Relaxed structures: ScSbO4

Films of ScSbO4 with (001) faces were cut to different thicknesses. Each has the bulk's composition, and bare surfaces. Indices refer to the conventional cell of the ordered crystal (P21/c). The in-plane lattice was held at the bulk's, and all atoms relaxed.

The (001) surface of ScSbO4 (P21/c), 5.3 Å film, relaxed in HSE06:
12
Lattice="5.6903 0 0 0 4.7261 0 0 0 17.3908" pbc="T T F"
O 2.692 3.371 6.577
O 5.43 3.866 6.641
Sc 1.099 2.595 7.386
Sb 3.888 4.496 7.512
O 2.322 0.858 8.078
O 5.005 1.356 8.079
O 0.804 3.221 9.313
O 3.811 3.719 9.312
Sb 4.928 2.133 9.879
Sc 2.026 0.232 10.004
O 0.434 1.008 10.813
O 3.386 1.503 10.75

The (001) surface of ScSbO4 (P21/c), 5.3 Å film, relaxed in PBEsol:
12
Lattice="5.7085 0 0 0 4.7276 0 0 0 17.3908" pbc="T T F"
O 2.713 3.35 6.565
O 5.476 3.87 6.627
Sc 1.112 2.605 7.401
Sb 3.912 4.493 7.503
O 2.314 0.855 8.075
O 5.029 1.373 8.058
O 0.822 3.219 9.316
O 3.815 3.737 9.333
Sb 4.932 2.129 9.888
Sc 2.024 0.242 9.99
O 0.423 0.986 10.826
O 3.368 1.507 10.763

The (001) surface of ScSbO4 (P21/c), 5.3 Å film, relaxed in r2SCAN:
12
Lattice="5.7062 0 0 0 4.728 0 0 0 17.3908" pbc="T T F"
O 2.716 3.354 6.573
O 5.464 3.879 6.637
Sc 1.108 2.593 7.387
Sb 3.905 4.503 7.503
O 2.316 0.851 8.074
O 5.015 1.368 8.074
O 0.818 3.215 9.317
O 3.826 3.732 9.317
Sb 4.935 2.139 9.887
Sc 2.026 0.229 10.004
O 0.418 0.99 10.818
O 3.377 1.515 10.754

The (001) surface of ScSbO4 (P21/c), 5.3 Å film, relaxed in r2SCAN+D3(BJ):
12
Lattice="5.6909 0 0 0 4.7138 0 0 0 17.3908" pbc="T T F"
O 2.716 3.336 6.57
O 5.457 3.876 6.634
Sc 1.107 2.581 7.387
Sb 3.896 4.491 7.501
O 2.305 0.845 8.072
O 4.999 1.37 8.074
O 0.821 3.202 9.319
O 3.818 3.727 9.317
Sb 4.921 2.134 9.89
Sc 2.019 0.224 10.004
O 0.41 0.979 10.821
O 3.36 1.519 10.756

The (001) surface of ScSbO4 (P21/c), 7.9 Å film, relaxed in HSE06:
18
Lattice="5.6903 0 0 0 4.7261 0 0 0 20.0228" pbc="T T F"
O 2.689 3.41 6.606
O 5.435 3.975 6.654
Sc 1.082 2.592 7.367
Sb 3.876 4.613 7.488
O 2.296 0.897 8.073
O 4.983 1.435 8.221
O 0.829 3.229 9.278
O 3.782 3.771 9.258
Sc 2.084 0 10.011
Sb 4.929 2.363 10.011
O 3.338 1.497 10.745
O 0.386 0.955 10.765
O 4.875 3.291 11.802
O 1.872 3.83 11.95
Sb 0.292 0.113 12.535
Sc 3.085 2.134 12.656
O 4.423 0.751 13.369
O 1.479 1.316 13.417

The (001) surface of ScSbO4 (P21/c), 7.9 Å film, relaxed in PBEsol:
18
Lattice="5.7085 0 0 0 4.7276 0 0 0 20.0228" pbc="T T F"
O 2.704 3.391 6.591
O 5.476 3.973 6.64
Sc 1.092 2.595 7.369
Sb 3.895 4.615 7.472
O 2.291 0.896 8.078
O 5.015 1.447 8.199
O 0.847 3.23 9.271
O 3.792 3.787 9.269
Sc 2.09 0 10.011
Sb 4.945 2.364 10.011
O 0.389 0.94 10.754
O 3.334 1.497 10.751
O 4.875 3.281 11.824
O 1.89 3.832 11.945
Sb 0.286 0.112 12.551
Sc 3.089 2.133 12.653
O 4.413 0.755 13.382
O 1.477 1.336 13.432

The (001) surface of ScSbO4 (P21/c), 7.9 Å film, relaxed in r2SCAN:
18
Lattice="5.7062 0 0 0 4.728 0 0 0 20.0228" pbc="T T F"
O 2.71 3.395 6.6
O 5.466 3.98 6.647
Sc 1.09 2.586 7.361
Sb 3.892 4.618 7.477
O 2.295 0.893 8.07
O 5 1.439 8.212
O 0.84 3.225 9.277
O 3.799 3.781 9.26
Sc 2.09 0 10.011
Sb 4.943 2.364 10.011
O 3.339 1.503 10.746
O 0.38 0.947 10.763
O 4.885 3.289 11.811
O 1.884 3.835 11.952
Sb 0.287 0.11 12.546
Sc 3.089 2.142 12.661
O 4.419 0.748 13.375
O 1.469 1.333 13.423

The (001) surface of ScSbO4 (P21/c), 7.9 Å film, relaxed in r2SCAN+D3(BJ):
18
Lattice="5.6909 0 0 0 4.7138 0 0 0 20.0228" pbc="T T F"
O 2.71 3.376 6.599
O 5.46 3.975 6.647
Sc 1.088 2.574 7.363
Sb 3.884 4.604 7.476
O 2.286 0.887 8.07
O 4.986 1.438 8.212
O 0.843 3.212 9.278
O 3.793 3.774 9.261
Sc 2.084 0 10.011
Sb 4.929 2.357 10.011
O 3.325 1.501 10.745
O 0.375 0.94 10.762
O 4.873 3.276 11.811
O 1.882 3.827 11.952
Sb 0.284 0.109 12.547
Sc 3.08 2.14 12.66
O 4.399 0.739 13.376
O 1.458 1.337 13.424

The (001) surface of ScSbO4 (P21/c), 10.5 Å film, relaxed in HSE06:
24
Lattice="5.6903 0 0 0 4.7261 0 0 0 22.6548" pbc="T T F"
O 2.679 3.377 6.6
O 5.425 3.919 6.66
Sc 1.082 2.564 7.375
Sb 3.87 4.556 7.501
O 2.298 0.872 8.061
O 4.998 1.368 8.23
O 0.815 3.188 9.295
O 3.759 3.733 9.27
Sc 2.042 0.055 10.006
Sb 4.918 2.295 10.003
O 3.319 1.501 10.756
O 0.355 0.93 10.884
O 4.855 3.293 11.77
O 1.89 3.864 11.898
Sc 3.167 2.418 12.649
Sb 0.292 4.658 12.651
O 4.394 0.825 13.359
O 1.45 1.369 13.385
O 0.211 3.731 14.425
O 2.911 3.235 14.594
Sb 1.34 2.192 15.154
Sc 4.127 0.201 15.28
O 5.475 1.555 15.995
O 2.53 1.014 16.055

The (001) surface of ScSbO4 (P21/c), 10.5 Å film, relaxed in PBEsol:
24
Lattice="5.7085 0 0 0 4.7276 0 0 0 22.6548" pbc="T T F"
O 2.696 3.36 6.577
O 5.468 3.915 6.639
Sc 1.094 2.57 7.377
Sb 3.891 4.555 7.48
O 2.298 0.873 8.059
O 5.034 1.376 8.203
O 0.83 3.193 9.286
O 3.763 3.746 9.276
Sc 2.049 0.066 9.996
Sb 4.929 2.295 9.998
O 3.319 1.498 10.768
O 0.363 0.921 10.872
O 4.863 3.285 11.782
O 1.907 3.862 11.887
Sc 3.177 2.43 12.659
Sb 0.297 4.659 12.657
O 4.396 0.829 13.369
O 1.463 1.382 13.379
O 0.192 3.739 14.452
O 2.928 3.237 14.596
Sb 1.335 2.191 15.174
Sc 4.132 0.207 15.278
O 5.467 1.551 16.016
O 2.53 0.996 16.078

The (001) surface of ScSbO4 (P21/c), 10.5 Å film, relaxed in r2SCAN:
24
Lattice="5.7062 0 0 0 4.728 0 0 0 22.6548" pbc="T T F"
O 2.703 3.364 6.589
O 5.458 3.925 6.648
Sc 1.092 2.561 7.367
Sb 3.889 4.562 7.487
O 2.301 0.869 8.053
O 5.019 1.372 8.219
O 0.826 3.188 9.291
O 3.774 3.741 9.268
Sc 2.049 0.058 10
Sb 4.931 2.299 10.001
O 3.325 1.502 10.756
O 0.355 0.929 10.88
O 4.869 3.293 11.775
O 1.899 3.866 11.899
Sc 3.175 2.422 12.654
Sb 0.293 4.663 12.654
O 4.398 0.824 13.364
O 1.45 1.377 13.387
O 0.205 3.736 14.436
O 2.923 3.233 14.602
Sb 1.335 2.198 15.168
Sc 4.132 0.197 15.287
O 5.472 1.561 16.006
O 2.521 1 16.066

The (001) surface of ScSbO4 (P21/c), 10.5 Å film, relaxed in r2SCAN+D3(BJ):
24
Lattice="5.6909 0 0 0 4.7138 0 0 0 22.6548" pbc="T T F"
O 2.704 3.346 6.59
O 5.453 3.92 6.65
Sc 1.092 2.55 7.372
Sb 3.882 4.549 7.488
O 2.293 0.864 8.055
O 5.006 1.371 8.221
O 0.829 3.177 9.295
O 3.768 3.733 9.27
Sc 2.044 0.057 10.002
Sb 4.919 2.293 10.003
O 3.313 1.498 10.756
O 0.353 0.925 10.88
O 4.857 3.282 11.775
O 1.896 3.855 11.898
Sc 3.166 2.414 12.653
Sb 0.291 4.65 12.652
O 4.381 0.82 13.36
O 1.442 1.376 13.384
O 0.204 3.728 14.433
O 2.917 3.221 14.6
Sb 1.328 2.192 15.167
Sc 4.118 0.193 15.283
O 5.448 1.563 16.005
O 2.506 0.989 16.065

The (001) surface of ScSbO4 (P21/c), 13.2 Å film, relaxed in HSE06:
30
Lattice="5.6903 0 0 0 4.7261 0 0 0 25.2868" pbc="T T F"
O 2.678 3.421 6.605
O 5.423 3.964 6.663
Sc 1.08 2.606 7.377
Sb 3.868 4.603 7.503
O 2.295 0.915 8.064
O 5 1.411 8.242
O 0.812 3.238 9.296
O 3.754 3.771 9.268
Sc 2.043 0.077 10.008
Sb 4.917 2.349 10.014
O 3.322 1.524 10.743
O 0.374 0.995 10.893
O 4.837 3.328 11.777
O 1.879 3.908 11.917
Sb 0.28 0 12.643
Sc 3.126 2.363 12.643
O 4.373 0.818 13.37
O 1.414 1.398 13.509
O 0.187 3.731 14.394
O 2.93 3.202 14.543
Sb 1.334 2.378 15.273
Sc 4.208 4.649 15.278
O 2.497 0.955 16.018
O 5.439 1.488 15.991
O 1.251 3.315 17.045
O 3.956 3.811 17.223
Sb 2.383 0.123 17.783
Sc 5.171 2.12 17.909
O 0.828 0.762 18.624
O 3.574 1.305 18.682

The (001) surface of ScSbO4 (P21/c), 13.2 Å film, relaxed in PBEsol:
30
Lattice="5.7085 0 0 0 4.7276 0 0 0 25.2868" pbc="T T F"
O 2.694 3.405 6.576
O 5.465 3.959 6.636
Sc 1.093 2.612 7.372
Sb 3.89 4.604 7.477
O 2.295 0.916 8.057
O 5.038 1.417 8.211
O 0.827 3.245 9.279
O 3.759 3.781 9.267
Sc 2.052 0.084 9.995
Sb 4.932 2.35 10.003
O 3.326 1.517 10.747
O 0.387 0.99 10.876
O 4.84 3.323 11.785
O 1.893 3.902 11.902
Sb 0.281 0 12.643
Sc 3.136 2.364 12.643
O 4.379 0.826 13.385
O 1.431 1.405 13.502
O 0.175 3.737 14.41
O 2.945 3.211 14.54
Sb 1.34 2.378 15.284
Sc 4.219 4.644 15.292
O 2.513 0.946 16.02
O 5.444 1.483 16.007
O 1.233 3.31 17.076
O 3.976 3.811 17.229
Sb 2.382 0.124 17.81
Sc 5.178 2.116 17.915
O 0.806 0.768 18.65
O 3.577 1.323 18.711

The (001) surface of ScSbO4 (P21/c), 13.2 Å film, relaxed in r2SCAN:
30
Lattice="5.7062 0 0 0 4.728 0 0 0 25.2868" pbc="T T F"
O 2.702 3.407 6.59
O 5.457 3.968 6.648
Sc 1.092 2.601 7.365
Sb 3.889 4.608 7.485
O 2.299 0.911 8.053
O 5.023 1.412 8.228
O 0.824 3.238 9.287
O 3.771 3.776 9.262
Sc 2.052 0.077 10
Sb 4.933 2.351 10.008
O 3.331 1.523 10.739
O 0.378 0.994 10.886
O 4.85 3.329 11.778
O 1.887 3.906 11.914
Sb 0.281 0 12.643
Sc 3.134 2.364 12.643
O 4.381 0.822 13.373
O 1.419 1.399 13.509
O 0.185 3.734 14.401
O 2.938 3.205 14.548
Sb 1.336 2.377 15.279
Sc 4.217 4.651 15.287
O 2.498 0.952 16.025
O 5.445 1.49 15.999
O 1.245 3.316 17.059
O 3.97 3.817 17.234
Sb 2.38 0.12 17.801
Sc 5.177 2.127 17.921
O 0.812 0.76 18.639
O 3.567 1.321 18.697

The (001) surface of ScSbO4 (P21/c), 13.2 Å film, relaxed in r2SCAN+D3(BJ):
30
Lattice="5.6909 0 0 0 4.7138 0 0 0 25.2868" pbc="T T F"
O 2.704 3.389 6.594
O 5.453 3.962 6.652
Sc 1.093 2.589 7.372
Sb 3.883 4.594 7.49
O 2.293 0.906 8.058
O 5.012 1.41 8.233
O 0.828 3.226 9.293
O 3.765 3.768 9.267
Sc 2.049 0.076 10.005
Sb 4.922 2.344 10.012
O 3.321 1.518 10.741
O 0.378 0.99 10.889
O 4.838 3.319 11.78
O 1.885 3.893 11.915
Sb 0.281 0 12.643
Sc 3.126 2.357 12.643
O 4.367 0.821 13.371
O 1.414 1.395 13.506
O 0.183 3.724 14.398
O 2.931 3.196 14.546
Sb 1.33 2.369 15.275
Sc 4.203 4.638 15.282
O 2.487 0.946 16.02
O 5.424 1.487 15.994
O 1.24 3.304 17.054
O 3.959 3.808 17.229
Sb 2.369 0.12 17.797
Sc 5.159 2.125 17.915
O 0.799 0.752 18.635
O 3.548 1.325 18.693
